K2NaN9 (C2/m)

K2NaN9 was built from NaN3 (C2/m) by replacing 66.7% of the Na by K in an ordered pattern.

How was it computed?
Structure relaxed by PBEsol in the program VASP.

Computing times, on virtual CPUs of a shared AMD EPYC server
Method | k-points | One run
PBEsol (VASP) | 5×5×5 | 4.8 min on 1 CPU
r2SCAN+rVV10 (VASP) | 5×5×5 | 5 min on 4 CPUs
One run is the wall time to compute the 12-atom cell from scratch, at fixed geometry with those k-points, plus any analysis of its bands, orbitals and charges, which differs between methods.

What does the calculation predict?
Property | PBEsol
Band gap (eV) | 4.28
Formation energy (eV/atom) | −0.221
Volume per atom (Å³) | 18.04
Mean static permittivity | 4.7
Bulk modulus (GPa) | 20
Harmonic-mean electron mass (m_e) | 1.405
Harmonic-mean hole mass (m_e) | 2.36
Long-wavelength refractive index | 1.51
Shear modulus (GPa) | 5
Debye temperature from elasticity (K) | 214

In PBEsol the gap is indirect; the valence edge is mainly N p; the conduction edge is mainly N p. Local-orbital LDA in the program CP2K has no result, as its relaxation didn't settle in 14 steps.

What is known of its stability?
At 0 K, PBEsol finds no imaginary vibration at the zone centre. Its PBEsol energy of mixing from NaN3 and KN3 in the C2/m structure is +5 meV/atom.

Where are the atoms?
Monoclinic, C2/m (No. 12), with a = 6.901 Å, b = 11.965 Å, c = 5.736 Å, β = 113.9°
N 8j (0.440, 0.1499, 0.275), 4i (0.101, 0, 0.723), 4h (0, 0.3504, 1/2), 2c (0, 0, 1/2)
K 4g (0, 0.1681, 0)
Na 2b (0, 1/2, 0)

K has 6 N at 2.81 to 2.82 Å; Na has 6 N at 2.53 to 2.56 Å.